Relaxed structures: GaN

In GaN, one Ga atom in 27 was replaced by Ti, Mo or Bi. All runs used one cell of 54 atoms, in which the atoms and the lattice relaxed.

GaN (Fm-3m), relaxed in vdW-DF3-opt1 (Quantum ESPRESSO):
{"group": "Fm-3m", "cell": {"a": 4.236}, "sites": [["Ga", "4a", 0, 0, 0], ["N", "4b", 0, 0, 0.5]]}

Ti substituting for Ga in GaN (Fm-3m), 1 in 27, relaxed in r2SCAN (our DFT code):
{"group": "Fm-3m", "cell": {"a": 12.69}, "sites": [["Ga", "24e", 0, 0, 0.3337], ["Ga", "32f", 0.1667, 0.1667, 0.3333], ["Ga", "48h", 0, 0.1677, 0.1677], ["N", "4b", 0, 0, 0.5], ["N", "24e", 0, 0, 0.1657], ["N", "32f", 0.1663, 0.1663, 0.1663], ["N", "48i", 0, 0.1665, 0.3335], ["Ti", "4a", 0, 0, 0]]}

Ti substituting for Ga in GaN (Fm-3m), 1 in 27, relaxed in PBEsol (our DFT code):
{"group": "Fm-3m", "cell": {"a": 12.696}, "sites": [["Ga", "24e", 0, 0, 0.3336], ["Ga", "32f", 0.1666, 0.1666, 0.3334], ["Ga", "48h", 0, 0.1676, 0.1676], ["N", "4b", 0, 0, 0.5], ["N", "24e", 0, 0, 0.1651], ["N", "32f", 0.1662, 0.1662, 0.1662], ["N", "48i", 0, 0.1665, 0.3335], ["Ti", "4a", 0, 0, 0]]}

Ti substituting for Ga in GaN (Fm-3m), 1 in 27, relaxed in r2SCAN+D3(BJ) (our DFT code):
{"group": "Fm-3m", "cell": {"a": 12.645}, "sites": [["Ga", "24e", 0, 0, 0.3336], ["Ga", "32f", 0.1667, 0.1667, 0.3333], ["Ga", "48h", 0, 0.1676, 0.1676], ["N", "4b", 0, 0, 0.5], ["N", "24e", 0, 0, 0.1659], ["N", "32f", 0.1663, 0.1663, 0.1663], ["N", "48i", 0, 0.1666, 0.3334], ["Ti", "4a", 0, 0, 0]]}

Mo substituting for Ga in GaN (Fm-3m), 1 in 27, spin-polarized, relaxed in r2SCAN (our DFT code):
{"group": "Fm-3m", "cell": {"a": 12.691}, "sites": [["Ga", "24e", 0, 0, 0.3333], ["Ga", "32f", 0.1667, 0.1667, 0.3333], ["Ga", "48h", 0, 0.1676, 0.1676], ["Mo", "4a", 0, 0, 0], ["N", "4b", 0, 0, 0.5], ["N", "24e", 0, 0, 0.1717], ["N", "32f", 0.1667, 0.1667, 0.1667], ["N", "48i", 0, 0.1668, 0.3332]]}

Mo substituting for Ga in GaN (Fm-3m), 1 in 27, spin-polarized, relaxed in PBEsol (our DFT code):
{"group": "Fm-3m", "cell": {"a": 12.706}, "sites": [["Ga", "24e", 0, 0, 0.3335], ["Ga", "32f", 0.1667, 0.1667, 0.3333], ["Ga", "48h", 0, 0.1678, 0.1678], ["Mo", "4a", 0, 0, 0], ["N", "4b", 0, 0, 0.5], ["N", "24e", 0, 0, 0.1688], ["N", "32f", 0.1664, 0.1664, 0.1664], ["N", "48i", 0, 0.1666, 0.3334]]}

Mo substituting for Ga in GaN (Fm-3m), 1 in 27, spin-polarized, relaxed in r2SCAN+D3(BJ) (our DFT code):
{"group": "Fm-3m", "cell": {"a": 12.646}, "sites": [["Ga", "24e", 0, 0, 0.3334], ["Ga", "32f", 0.1667, 0.1667, 0.3333], ["Ga", "48h", 0, 0.1676, 0.1676], ["Mo", "4a", 0, 0, 0], ["N", "4b", 0, 0, 0.5], ["N", "24e", 0, 0, 0.1717], ["N", "32f", 0.1667, 0.1667, 0.1667], ["N", "48i", 0, 0.1668, 0.3332]]}

Mo substituting for Ga in GaN (Fm-3m), 1 in 27, spin-polarized, relaxed in HSE06 (our DFT code):
{"group": "Fm-3m", "cell": {"a": 12.664}, "sites": [["Ga", "24e", 0, 0, 0.3333], ["Ga", "32f", 0.1667, 0.1667, 0.3333], ["Ga", "48h", 0, 0.1675, 0.1675], ["Mo", "4a", 0, 0, 0], ["N", "4b", 0, 0, 0.5], ["N", "24e", 0, 0, 0.1713], ["N", "32f", 0.1667, 0.1667, 0.1667], ["N", "48i", 0, 0.1668, 0.3332]]}

Mo substituting for Ga in GaN (Fm-3m), 1 in 27, spin-polarized, relaxed in HISS (our DFT code):
{"group": "Fm-3m", "cell": {"a": 12.577}, "sites": [["Ga", "24e", 0, 0, 0.3333], ["Ga", "32f", 0.1667, 0.1667, 0.3333], ["Ga", "48h", 0, 0.1676, 0.1676], ["Mo", "4a", 0, 0, 0], ["N", "4b", 0, 0, 0.5], ["N", "24e", 0, 0, 0.1718], ["N", "32f", 0.1667, 0.1667, 0.1667], ["N", "48i", 0, 0.1669, 0.3331]]}

Bi substituting for Ga in GaN (Fm-3m), 1 in 27, relaxed in r2SCAN (our DFT code):
{"group": "Fm-3m", "cell": {"a": 12.792}, "sites": [["Bi", "4a", 0, 0, 0], ["Ga", "24e", 0, 0, 0.3344], ["Ga", "32f", 0.1669, 0.1669, 0.3331], ["Ga", "48h", 0, 0.1698, 0.1698], ["N", "4b", 0, 0, 0.5], ["N", "24e", 0, 0, 0.1794], ["N", "32f", 0.1668, 0.1668, 0.1668], ["N", "48i", 0, 0.1674, 0.3326]]}

Bi substituting for Ga in GaN (Fm-3m), 1 in 27, relaxed in PBEsol (our DFT code):
{"group": "Fm-3m", "cell": {"a": 12.796}, "sites": [["Bi", "4a", 0, 0, 0], ["Ga", "24e", 0, 0, 0.3346], ["Ga", "32f", 0.1669, 0.1669, 0.3331], ["Ga", "48h", 0, 0.1697, 0.1697], ["N", "4b", 0, 0, 0.5], ["N", "24e", 0, 0, 0.1789], ["N", "32f", 0.1668, 0.1668, 0.1668], ["N", "48i", 0, 0.1673, 0.3327]]}

Bi substituting for Ga in GaN (Fm-3m), 1 in 27, relaxed in vdW-DF3-opt1 (Quantum ESPRESSO):
{"group": "Fm-3m", "cell": {"a": 12.848}, "sites": [["Bi", "4a", 0, 0, 0], ["Ga", "24e", 0, 0, 0.3345], ["Ga", "32f", 0.1669, 0.1669, 0.3331], ["Ga", "48h", 0, 0.1698, 0.1698], ["N", "4b", 0, 0, 0.5], ["N", "24e", 0, 0, 0.1786], ["N", "32f", 0.1667, 0.1667, 0.1667], ["N", "48i", 0, 0.1673, 0.3327]]}

Bi substituting for Ga in GaN (Fm-3m), 1 in 27, relaxed in r2SCAN+D3(BJ) (our DFT code):
{"group": "Fm-3m", "cell": {"a": 12.747}, "sites": [["Bi", "4a", 0, 0, 0], ["Ga", "24e", 0, 0, 0.3345], ["Ga", "32f", 0.1668, 0.1668, 0.3332], ["Ga", "48h", 0, 0.1697, 0.1697], ["N", "4b", 0, 0, 0.5], ["N", "24e", 0, 0, 0.1794], ["N", "32f", 0.1668, 0.1668, 0.1668], ["N", "48i", 0, 0.1673, 0.3327]]}

Bi substituting for Ga in GaN (Fm-3m), 1 in 27, relaxed in HSE06 (our DFT code):
{"group": "Fm-3m", "cell": {"a": 12.766}, "sites": [["Bi", "4a", 0, 0, 0], ["Ga", "24e", 0, 0, 0.3344], ["Ga", "32f", 0.1668, 0.1668, 0.3332], ["Ga", "48h", 0, 0.1697, 0.1697], ["N", "4b", 0, 0, 0.5], ["N", "24e", 0, 0, 0.1795], ["N", "32f", 0.1668, 0.1668, 0.1668], ["N", "48i", 0, 0.1674, 0.3326]]}

Bi substituting for Ga in GaN (Fm-3m), 1 in 27, relaxed in HISS (our DFT code):
{"group": "Fm-3m", "cell": {"a": 12.675}, "sites": [["Bi", "4a", 0, 0, 0], ["Ga", "24e", 0, 0, 0.3344], ["Ga", "32f", 0.1668, 0.1668, 0.3332], ["Ga", "48h", 0, 0.1697, 0.1697], ["N", "4b", 0, 0, 0.5], ["N", "24e", 0, 0, 0.1799], ["N", "32f", 0.1669, 0.1669, 0.1669], ["N", "48i", 0, 0.1675, 0.3325]]}
